Relaxed structures: Ge3PO4F3

The amount of S in Ge3PO4F3 was varied, by putting it in place of one O atom (site 3 of 4) in cells of 44, 22 and 11 atoms. In each cell the atoms and the lattice relaxed.

Ge3PO4F3 (P1), relaxed in HISS:
11
Lattice="4.6527 -0.0043 -0.0221 -1.5309 6.6986 0.0355 -1.8638 -3.0819 6.0902" pbc="T T T"
Ge 4.609 -0.023 0.025
F 1.9 5.46 1.052
Ge 1.775 3.774 2.074
O 0.064 4.253 2.64
O -2.13 4.738 3.638
P 0.912 -1.842 3.833
O 1.267 -0.376 3.991
Ge -1.848 0.701 4.223
F 1.563 2.136 4.959
O -0.262 4.063 5.123
F -1.562 0.101 5.878

S substituting for O (site 3 of 4) in Ge3PO4F3 (P1), 6.25% S, relaxed in PBEsol:
44
Lattice="6.2782 -6.7503 0.2453 5.9899 3.3506 6.1724 -6.2675 -3.0552 5.9968" pbc="T T T"
Ge 3.375 -2.926 2.008
O 1.601 -2.584 2.59
O 6.265 -2.877 2.935
O -0.581 -1.995 3.635
O 4.053 -1.993 3.694
P -3.613 -1.892 3.812
P 0.957 -1.967 3.858
P 5.583 -1.998 4.015
O 6.092 -0.548 3.974
O 3.001 -7.148 4.147
O 1.392 -0.511 4.074
Ge 3.058 0.438 4.161
Ge 0.037 -5.996 4.359
Ge 4.561 -6.053 4.488
F 8.079 -4.748 5.022
F -1.291 -4.567 4.958
O 1.248 -2.849 5.103
O -3.216 -2.66 5.096
F 3.145 -4.737 5.255
S 5.726 -2.836 5.858
F 3.317 -0.017 5.908
Ge -1.614 -2.992 6.04
F 7.917 -0.193 6.048
F 4.861 -6.774 6.127
F 0.234 -6.596 6.07
Ge 8.009 -3.344 6.318
Ge 2.742 -3.128 6.251
F -2.801 -4.215 7.165
F 4.802 2.324 7.265
F 1.601 -4.324 7.404
F 7.004 -4.621 7.559
Ge 4.749 0.526 8.058
Ge 1.746 -6.128 8.22
Ge 6.475 -6.305 8.372
O 4.709 -5.68 8.749
O 2.972 0.794 8.719
O 2.515 -5.228 9.874
P 4.063 -5.138 10.048
O 7.102 -5.448 10.101
O 4.413 -3.663 10.284
Ge 1.434 -2.611 10.355
F 0.078 -1.209 11.067
O 4.441 -6.03 11.26
Ge 6.025 -6.325 12.284

S substituting for O (site 3 of 4) in Ge3PO4F3 (P1), 6.25% S, relaxed in HISS:
44
Lattice="6.2934 -6.6828 0.1635 6.0929 3.4739 6.1608 -6.5309 -3.1775 6.1419" pbc="T T T"
Ge 3.422 -2.947 2.041
O 1.724 -2.586 2.709
O 6.486 -2.73 2.929
O 4.222 -1.878 3.469
O -0.521 -1.992 3.551
P -3.718 -1.926 3.921
P 0.972 -1.947 3.878
P 5.69 -1.879 3.917
O 6.195 -0.45 3.94
O 1.389 -0.503 4.07
Ge 2.933 0.575 4.111
O 2.879 -7.131 4.225
Ge -0.259 -6.045 4.375
Ge 4.35 -5.96 4.491
F -1.49 -4.576 5.028
F 8.02 -4.617 5.007
O 1.197 -2.763 5.154
O -3.347 -2.689 5.189
F 3.021 -4.673 5.374
S 5.671 -2.727 5.747
F 3.301 0.1 5.785
F 7.937 -0.124 5.956
F 4.749 -6.668 6.071
F 0.036 -6.531 6.064
Ge -1.927 -3.175 6.261
Ge 12.236 -3.168 6.322
Ge 7.866 -3.304 6.369
Ge 2.541 -3.124 6.397
F -3.14 -4.463 7.121
F 4.79 2.336 7.212
F 1.396 -4.345 7.407
F 6.906 -4.623 7.462
Ge 4.779 0.584 8.18
Ge 1.629 -6.119 8.288
Ge 6.441 -6.233 8.462
O 4.744 -5.562 8.864
O 3.078 0.948 8.863
O 2.476 -5.202 9.797
O 7.16 -5.323 10.023
P 3.973 -5.108 10.103
O 4.297 -3.666 10.445
Ge 1.191 -2.585 10.482
O 4.289 -6.034 11.282
F -0.101 -1.201 11.285

S substituting for O (site 3 of 4) in Ge3PO4F3 (P1), 6.25% S, relaxed in HSE06:
44
Lattice="6.3224 -6.7981 0.1188 6.1195 3.5743 6.2533 -6.5933 -3.2177 6.2375" pbc="T T T"
Ge 3.431 -2.932 2.067
O 1.707 -2.515 2.693
O 6.501 -2.713 2.937
O 4.233 -1.836 3.491
O -0.54 -2.001 3.618
P 0.968 -1.956 3.924
P 5.714 -1.852 3.936
P -3.748 -1.943 3.974
O 6.224 -0.416 3.966
O 1.362 -0.51 4.204
Ge 2.912 0.595 4.225
O 2.875 -7.258 4.275
Ge -0.276 -6.189 4.432
Ge 4.378 -6.107 4.575
F -1.534 -4.679 5.017
F 7.998 -4.701 5.062
O 1.219 -2.856 5.15
O -3.376 -2.749 5.226
F 3.043 -4.781 5.447
S 5.681 -2.711 5.777
F 3.303 0.138 5.908
F 7.96 -0.111 6.043
F -0.012 -6.635 6.147
F 4.748 -6.825 6.168
Ge -1.921 -3.265 6.264
Ge 12.314 -3.213 6.335
Ge 7.88 -3.345 6.402
Ge 2.567 -3.195 6.423
F -3.155 -4.525 7.175
F 4.827 2.446 7.324
F 1.397 -4.375 7.487
F 6.874 -4.602 7.552
Ge 4.792 0.688 8.309
Ge 1.606 -6.15 8.397
Ge 6.453 -6.246 8.549
O 4.727 -5.61 8.965
O 3.067 1.061 8.978
O 2.455 -5.25 9.928
O 7.174 -5.343 10.131
P 3.966 -5.163 10.225
O 4.289 -3.716 10.585
Ge 1.172 -2.598 10.66
O 4.277 -6.112 11.399
F -0.141 -1.193 11.449

S substituting for O (site 3 of 4) in Ge3PO4F3 (P1), 12.5% S, relaxed in PBEsol:
22
Lattice="-2.9398 -6.6582 0.0699 3.1322 -3.384 6.17 -3.3371 3.5851 5.8317" pbc="T T T"
F -1.299 -0.901 1.263
Ge -1.271 -2.787 1.865
O -3.003 -2.64 2.649
O -0.458 -2.087 3.649
P 1.085 -2.058 3.827
P -3.697 -1.84 3.78
O -3.245 -0.372 3.803
Ge 0.068 -6.284 4.156
Ge -1.682 0.696 4.221
F -1.243 -4.713 4.458
O -1.449 -7.396 4.58
O 1.484 -3.27 4.728
F -3.088 1.982 5.032
S -3.476 -2.754 5.593
Ge -1.196 -3.371 5.849
F 0.503 -6.248 5.922
F -1.385 -0.042 5.855
Ge 2.907 -3.254 6.04
F -2.122 -4.78 7.034
Ge -2.87 -6.232 8.031
O -1.574 1.386 8.272
O -2.105 -5.281 9.693

S substituting for O (site 3 of 4) in Ge3PO4F3 (P1), 12.5% S, relaxed in HISS:
22
Lattice="-3.1469 -6.7339 0.0917 3.0676 -3.3157 6.2705 -3.3789 3.523 5.9885" pbc="T T T"
Ge -1.305 -2.875 2.007
O -2.965 -2.652 2.841
O -0.395 -2.047 3.526
P 1.095 -2.02 3.859
P -3.772 -1.887 3.887
O -3.344 -0.435 3.948
Ge -0.205 -6.234 4.196
Ge -1.853 0.689 4.325
O -1.681 -7.378 4.478
F -1.433 -4.674 4.683
O 1.376 -3.089 4.929
F -3.198 1.983 5.204
S -3.7 -2.788 5.696
F 0.235 -6.34 5.914
F -1.522 -0.068 5.895
Ge -1.508 -3.473 6.162
Ge 2.672 -3.233 6.29
F -2.445 -4.891 7.152
F 1.596 -4.367 7.451
Ge -2.968 -6.337 8.325
O -1.483 1.185 8.584
O -2.188 -5.281 9.768

S substituting for O (site 3 of 4) in Ge3PO4F3 (P1), 12.5% S, relaxed in HSE06:
22
Lattice="-3.2071 -6.8939 0.0885 3.0351 -3.3509 6.3183 -3.4119 3.5975 6.0884" pbc="T T T"
F -1.475 -1.064 1.2
Ge -1.327 -2.891 2.044
O -3.013 -2.671 2.869
O -0.426 -2.072 3.589
P 1.078 -2.049 3.911
P -3.812 -1.891 3.924
O -3.369 -0.433 3.997
Ge -0.297 -6.396 4.235
Ge -1.854 0.661 4.446
O -1.764 -7.573 4.573
F -1.553 -4.804 4.696
O 1.369 -3.157 4.949
F -3.209 1.998 5.308
S -3.768 -2.808 5.741
F 0.168 -6.45 5.958
F -1.571 -0.112 6.027
Ge -1.591 -3.618 6.194
Ge 2.67 -3.312 6.328
F -2.604 -5.007 7.182
Ge -3.069 -6.411 8.442
O -1.544 1.275 8.706
O -2.27 -5.287 9.842

S substituting for O (site 3 of 4) in Ge3PO4F3 (P1), 25% S, relaxed in PBEsol:
11
Lattice="4.6084 0.3793 0.3567 -0.9676 7.4209 -0.3933 -1.6077 -3.9287 5.5796" pbc="T T T"
Ge -0.927 6.901 -0.117
F 2.376 5.763 0.627
Ge 2.621 4.245 1.888
O 0.794 4.455 2.446
O -0.5 -2.061 3.333
O 1.451 -0.552 3.667
Ge 3.189 0.33 3.662
P 1.01 -2.026 3.801
F 2.338 2.739 4.097
F -1.319 -0.003 5.099
S 1.055 -2.651 5.735
